Relaxed structures: SnGe3

In SnGe3, one Sn atom in 8 (site 1 of 2) was replaced by Al or As. All runs used one cell of 32 atoms, in which the atoms and the lattice relaxed.

SnGe3 (Pmn21), relaxed in r2SCAN+D3(BJ) (our DFT code):
{"group": "Pmn2_1", "cell": {"a": 4.143, "b": 13.622, "c": 7.203}, "sites": [["Ge", "2a", 0, 0.0942, 0.3448], ["Ge", "2a", 0, 0.3447, 0.9869], ["Ge", "2a", 0, 0.3959, 0.6642], ["Ge", "2a", 0, 0.6653, 0.0098], ["Ge", "2a", 0, 0.8479, 0.004], ["Ge", "2a", 0, 0.9134, 0.3232], ["Sn", "2a", 0, 0.1546, 0.9996], ["Sn", "2a", 0, 0.5909, 0.6675]]}

Al substituting for Sn (site 1 of 2) in SnGe3 (Pmn21), 1 in 8, relaxed in r2SCAN (our DFT code):
32
Lattice="-4.1256 -0.0012 -7.2082 4.1256 -0.0012 -7.2082 0 -13.6471 -0.0022" pbc="T T T"
Ge 0 -9.099 -14.324
Ge 0 -8.264 -12.037
Sn 0 -5.604 -12.033
Ge -2.061 -4.695 -10.717
Ge 2.061 -4.695 -10.717
Ge 0 -12.338 -9.688
Ge 0 -1.158 -9.533
Sn -2.096 -8.086 -8.41
Sn 2.096 -8.086 -8.41
Ge -2.065 -5.42 -8.396
Ge 2.065 -5.42 -8.396
Ge 0 -4.562 -7.278
Sn 0 -11.561 -7.171
Ge 0 -2.068 -7.23
Ge 0 -8.964 -7.127
Ge -2.065 -1.238 -6.086
Ge 2.065 -1.238 -6.086
Ge -2.166 -12.421 -5.978
Ge 2.166 -12.421 -5.978
Ge 0 -8.258 -4.799
Sn 0 -5.597 -4.817
Ge -2.07 -9.093 -3.675
Ge 2.07 -9.093 -3.675
Ge -2.039 -11.587 -3.643
Ge 2.039 -11.587 -3.643
Sn -2.057 -2.101 -3.605
Sn 2.057 -2.101 -3.605
Ge 0 -12.315 -2.383
Ge 0 -1.138 -2.319
Ge 0 -4.559 -0.071
Al 0 -11.546 -0.01
Ge 0 -2.075 -0.024

Al substituting for Sn (site 1 of 2) in SnGe3 (Pmn21), 1 in 8, relaxed in PBEsol (our DFT code):
32
Lattice="-4.1249 -0.0019 -7.1964 4.1249 -0.0019 -7.1964 0 -13.634 -0.0036" pbc="T T T"
Ge 0 -9.093 -14.297
Ge 0 -8.253 -12.011
Sn 0 -5.599 -12.014
Ge -2.061 -4.694 -10.698
Ge 2.061 -4.694 -10.698
Ge 0 -12.324 -9.677
Ge 0 -1.155 -9.519
Sn -2.099 -8.076 -8.396
Sn 2.099 -8.076 -8.396
Ge -2.065 -5.418 -8.375
Ge 2.065 -5.418 -8.375
Ge 0 -4.56 -7.264
Sn 0 -11.551 -7.16
Ge 0 -2.071 -7.218
Ge 0 -8.955 -7.118
Ge -2.063 -1.238 -6.082
Ge 2.063 -1.238 -6.082
Ge -2.168 -12.409 -5.972
Ge 2.168 -12.409 -5.972
Ge 0 -8.251 -4.788
Sn 0 -5.596 -4.81
Ge -2.07 -9.083 -3.668
Ge 2.07 -9.083 -3.668
Ge -2.038 -11.573 -3.64
Ge 2.038 -11.573 -3.64
Sn -2.058 -2.101 -3.601
Sn 2.058 -2.101 -3.601
Ge 0 -12.303 -2.388
Ge 0 -1.137 -2.318
Ge 0 -4.556 -0.071
Al 0 -11.536 -0.017
Ge 0 -2.075 -0.023

Al substituting for Sn (site 1 of 2) in SnGe3 (Pmn21), 1 in 8, relaxed in LDA (VASP):
32
Lattice="-4.106 -0.0021 -7.1653 4.106 -0.0021 -7.1653 0 -13.5762 -0.0039" pbc="T T T"
Ge 0 -9.056 -14.239
Ge 0 -8.217 -11.96
Sn 0 -5.577 -11.962
Ge -2.051 -4.673 -10.654
Ge 2.051 -4.673 -10.654
Ge 0 -12.271 -9.634
Ge 0 -1.151 -9.478
Sn -2.088 -8.042 -8.361
Sn 2.088 -8.042 -8.361
Ge -2.055 -5.398 -8.339
Ge 2.055 -5.398 -8.339
Ge 0 -4.542 -7.231
Ge 0 -2.063 -7.186
Sn 0 -11.501 -7.129
Ge 0 -8.918 -7.089
Ge -2.054 -1.233 -6.054
Ge 2.054 -1.233 -6.054
Ge -2.159 -12.355 -5.948
Ge 2.159 -12.355 -5.948
Ge 0 -8.214 -4.767
Sn 0 -5.572 -4.789
Ge -2.061 -9.043 -3.651
Ge 2.061 -9.043 -3.651
Ge -2.029 -11.523 -3.624
Ge 2.029 -11.523 -3.624
Sn -2.048 -2.092 -3.586
Sn 2.048 -2.092 -3.586
Ge 0 -12.25 -2.374
Ge 0 -1.133 -2.308
Ge 0 -4.539 -0.069
Al 0 -11.486 -0.017
Ge 0 -2.068 -0.023

Al substituting for Sn (site 1 of 2) in SnGe3 (Pmn21), 1 in 8, relaxed in r2SCAN+D3(BJ) (our DFT code):
32
Lattice="-4.1064 -0.0013 -7.1761 4.1064 -0.0013 -7.1761 0 -13.5887 -0.0024" pbc="T T T"
Ge 0 -9.061 -14.26
Ge 0 -8.229 -11.982
Sn 0 -5.581 -11.981
Ge -2.051 -4.676 -10.669
Ge 2.051 -4.676 -10.669
Ge 0 -12.284 -9.645
Ge 0 -1.151 -9.49
Sn -2.087 -8.05 -8.373
Sn 2.087 -8.05 -8.373
Ge -2.055 -5.397 -8.357
Ge 2.055 -5.397 -8.357
Ge 0 -4.542 -7.244
Ge 0 -2.06 -7.198
Sn 0 -11.511 -7.139
Ge 0 -8.925 -7.095
Ge -2.055 -1.234 -6.061
Ge 2.055 -1.234 -6.061
Ge -2.157 -12.368 -5.952
Ge 2.157 -12.368 -5.952
Ge 0 -8.223 -4.777
Sn 0 -5.574 -4.796
Ge -2.061 -9.054 -3.658
Ge 2.061 -9.054 -3.658
Ge -2.03 -11.537 -3.628
Ge 2.03 -11.537 -3.628
Sn -2.048 -2.092 -3.59
Sn 2.048 -2.092 -3.59
Ge 0 -12.261 -2.374
Ge 0 -1.132 -2.308
Ge 0 -4.539 -0.071
Al 0 -11.497 -0.012
Ge 0 -2.067 -0.024

As substituting for Sn (site 1 of 2) in SnGe3 (Pmn21), 1 in 8, relaxed in r2SCAN (our DFT code):
32
Lattice="-4.1657 -0.0021 -7.2412 4.1657 -0.0021 -7.2412 0 -13.5669 -0.0038" pbc="T T T"
As 0 -11.512 -14.478
Ge 0 -9.02 -14.401
Ge 0 -8.248 -12.071
Sn 0 -5.563 -12.103
Ge -2.056 -11.483 -10.869
Ge 2.056 -11.483 -10.869
Sn -2.083 -2.084 -10.858
Sn 2.083 -2.084 -10.858
Ge -2.077 -4.691 -10.779
Ge 2.077 -4.691 -10.779
Ge 0 -12.296 -9.731
Ge 0 -1.193 -9.582
Sn -2.092 -8.046 -8.453
Sn 2.092 -8.046 -8.453
Ge -2.093 -5.365 -8.431
Ge 2.093 -5.365 -8.431
Sn 0 -11.447 -7.257
Ge 0 -4.554 -7.314
Ge 0 -2.049 -7.269
Ge 0 -8.866 -7.147
Ge -2.098 -1.276 -6.127
Ge 2.098 -1.276 -6.127
Ge -2.125 -12.355 -5.976
Ge 2.125 -12.355 -5.976
Ge 0 -8.197 -4.808
Sn 0 -5.537 -4.835
Ge -2.083 -9.01 -3.694
Ge 2.083 -9.01 -3.694
Ge 0 -12.266 -2.462
Ge 0 -1.179 -2.325
Ge 0 -4.538 -0.081
Ge 0 -2.059 -0.024

As substituting for Sn (site 1 of 2) in SnGe3 (Pmn21), 1 in 8, relaxed in PBEsol (our DFT code):
32
Lattice="-4.1619 0.0009 -7.2311 4.1619 0.0009 -7.2311 0 -13.5346 0.0019" pbc="T T T"
As 0 -11.483 -14.455
Ge 0 -8.994 -14.379
Sn 0 -5.549 -12.087
Ge 0 -8.226 -12.049
Ge -2.054 -11.449 -10.849
Ge 2.054 -11.449 -10.849
Ge -2.074 -4.678 -10.764
Ge 2.074 -4.678 -10.764
Sn -2.081 -2.074 -10.844
Sn 2.081 -2.074 -10.844
Ge 0 -12.261 -9.719
Ge 0 -1.189 -9.566
Sn -2.091 -8.021 -8.437
Sn 2.091 -8.021 -8.437
Ge -2.092 -5.346 -8.415
Ge 2.092 -5.346 -8.415
Ge 0 -4.545 -7.301
Ge 0 -2.043 -7.256
Sn 0 -11.412 -7.248
Ge 0 -8.833 -7.131
Ge -2.094 -1.274 -6.118
Ge 2.094 -1.274 -6.118
Ge -2.12 -12.321 -5.966
Ge 2.12 -12.321 -5.966
Ge 0 -8.175 -4.79
Sn 0 -5.521 -4.827
Ge -2.081 -8.982 -3.682
Ge 2.081 -8.982 -3.682
Ge 0 -12.236 -2.456
Ge 0 -1.181 -2.319
Ge 0 -4.529 -0.077
Ge 0 -2.055 -0.019

As substituting for Sn (site 1 of 2) in SnGe3 (Pmn21), 1 in 8, relaxed in LDA (VASP):
32
Lattice="-4.144 -0.0013 -7.2001 4.144 -0.0013 -7.2001 0 -13.47 -0.0022" pbc="T T T"
As 0 -11.435 -14.398
Ge 0 -8.957 -14.321
Ge 0 -8.188 -12
Sn 0 -5.524 -12.039
Ge -2.047 -11.398 -10.804
Ge 2.047 -11.398 -10.804
Sn -2.072 -2.067 -10.798
Sn 2.072 -2.067 -10.798
Ge -2.064 -4.659 -10.721
Ge 2.064 -4.659 -10.721
Ge 0 -12.203 -9.675
Ge 0 -1.187 -9.528
Sn -2.084 -7.986 -8.404
Sn 2.084 -7.986 -8.404
Ge -2.082 -5.326 -8.38
Ge 2.082 -5.326 -8.38
Ge 0 -4.526 -7.27
Sn 0 -11.363 -7.214
Ge 0 -2.036 -7.226
Ge 0 -8.796 -7.108
Ge -2.084 -1.271 -6.092
Ge 2.084 -1.271 -6.092
Ge -2.113 -12.264 -5.941
Ge 2.113 -12.264 -5.941
Ge 0 -8.135 -4.776
Sn 0 -5.495 -4.807
Ge -2.071 -8.938 -3.67
Ge 2.071 -8.938 -3.67
Ge 0 -12.175 -2.446
Ge 0 -1.174 -2.311
Ge 0 -4.506 -0.08
Ge 0 -2.044 -0.02

As substituting for Sn (site 1 of 2) in SnGe3 (Pmn21), 1 in 8, relaxed in r2SCAN+D3(BJ) (our DFT code):
32
Lattice="-4.1465 -0.0015 -7.2075 4.1465 -0.0015 -7.2075 0 -13.5054 -0.0028" pbc="T T T"
As 0 -11.462 -14.411
Ge 0 -8.982 -14.333
Sn 0 -5.541 -12.051
Ge 0 -8.212 -12.013
Ge -2.047 -11.43 -10.817
Ge 2.047 -11.43 -10.817
Sn -2.073 -2.074 -10.809
Sn 2.073 -2.074 -10.809
Ge -2.065 -4.67 -10.73
Ge 2.065 -4.67 -10.73
Ge 0 -12.239 -9.686
Ge 0 -1.186 -9.536
Sn -2.084 -8.007 -8.413
Sn 2.084 -8.007 -8.413
Ge -2.083 -5.339 -8.39
Ge 2.083 -5.339 -8.39
Ge 0 -4.532 -7.279
Sn 0 -11.394 -7.222
Ge 0 -2.039 -7.234
Ge 0 -8.823 -7.113
Ge -2.088 -1.27 -6.099
Ge 2.088 -1.27 -6.099
Ge -2.116 -12.299 -5.947
Ge 2.116 -12.299 -5.947
Ge 0 -8.159 -4.783
Sn 0 -5.512 -4.812
Ge -2.073 -8.968 -3.675
Ge 2.073 -8.968 -3.675
Ge 0 -12.209 -2.45
Ge 0 -1.172 -2.314
Ge 0 -4.515 -0.082
Ge 0 -2.048 -0.023
